Monoclinic V3SSe5 from first principles

V3SSe5 was derived from Mo3SSe5 (Cm; itself made from MoSe2 by substitution) by replacing Mo by V.

How was it computed?
We optimised the atoms and lattice with plane-wave r2SCAN+D3(BJ) in VASP, keeping the symmetry. For comparison we relaxed it with rev-vdW-DF2 (VASP).

Computing times, on virtual CPUs of a shared Intel Xeon server
Method | k-points | One run
r2SCAN+D3(BJ) (VASP) | 10×10×10 | not given
rev-vdW-DF2 (VASP) | 10×10×10 | not given
PBEsol+DMFT (w2dynamics) | 12×12×12 | 28 min on 16 CPUs
One run is the wall time to compute the 9-atom cell from scratch, at fixed geometry with those k-points, plus any analysis of its bands, orbitals and charges, which differs between methods. DMFT's k-points and times are for primitive cells, which can have fewer atoms, and one run covers its bands and all the iterations of its loop.

The formation energy's elemental references include the S8 molecule. The density of states is a broadened average over interpolated bands, and can be 20% or more from the value at the Fermi level itself. The spins were started parallel, and another order may lie lower.

Where are the atoms?
The crystal is monoclinic (Cm). Its primitive cell in POSCAR format:
V3SSe5
1.0
0.8071 -3.2028 0
5.7782 3.1592 0.0219
0.7776 1.899 8.4898
S Se V
1 5 3
Direct
0.3236 0.2267 0.4206
0.4461 0.7535 0.1387
0.671 0.2555 0.0865
0.1069 0.7425 0.4712
0.779 0.7536 0.8045
0.0009 0.2553 0.7466
0.1146 0.0035 0.2256
0.7762 0.0007 0.5517
0.4469 0.0055 0.8882

What does the calculation predict?
Band gap (eV): r2SCAN+D3(BJ) gives 0.17, rev-vdW-DF2 gives 0.00
Formation energy (eV/atom): r2SCAN+D3(BJ) gives −0.881, rev-vdW-DF2 gives −0.771
Spin moment per atom (μB): r2SCAN+D3(BJ) gives 0.33, rev-vdW-DF2 gives 0.27
Volume per atom (Å³): r2SCAN+D3(BJ) gives 19.85, rev-vdW-DF2 gives 19.40
Density of states at E_F (states/eV per atom): rev-vdW-DF2 gives 0.51

The r2SCAN+D3(BJ) gap is so narrow that the bands may be crossed or inverted. Dynamical mean-field theory (PBEsol+DMFT in w2dynamics; U = 4.9 eV and J = 0.64 eV on V d; a static U of 3 eV on S p and 3 eV on Se p) describes the paramagnet at 600 K. Such results depend on U and J, and some true Mott insulators stay metals. The paramagnet is a metal whose quasiparticles are damped, so its mass enhancement is rough. It has a mass enhancement of 1.6 and no large unscreened d moment.